Relaxed structures: Co4BC

In Co4BC, the spins of the Co atoms were started parallel, alternating in sign from one plane of Co to the next, or absent. The atoms, the lattice and the sizes of the moments relaxed in each state.

Co4BC (I422), spins ferromagnetic, unstable to distortion according to a learned potential, relaxed in PBEsol (GPAW):
{"group": "I422", "cell": {"a": 4.84, "c": 4.266}, "sites": [["B", "2b", 0, 0, 0.5], ["C", "2a", 0, 0, 0], ["Co", "8j", 0.1711, 0.3289, 0.25]]}

Co4BC (I422), spins ferromagnetic, unstable to distortion according to a learned potential, relaxed in LDA (VASP) (doubtful):
{"group": "I422", "cell": {"a": 4.788, "c": 4.192}, "sites": [["B", "2b", 0, 0, 0.5], ["C", "2a", 0, 0, 0], ["Co", "8j", 0.1702, 0.3298, 0.25]]}

Co4BC (I422), no spin, relaxed in PBEsol (GPAW):
{"group": "I422", "cell": {"a": 4.833, "c": 4.22}, "sites": [["B", "2b", 0, 0, 0.5], ["C", "2a", 0, 0, 0], ["Co", "8j", 0.1709, 0.3291, 0.25]]}

Co4BC (I422), no spin, relaxed in LDA (VASP):
{"group": "I422", "cell": {"a": 4.783, "c": 4.174}, "sites": [["B", "2b", 0, 0, 0.5], ["C", "2a", 0, 0, 0], ["Co", "8j", 0.1706, 0.3294, 0.25]]}
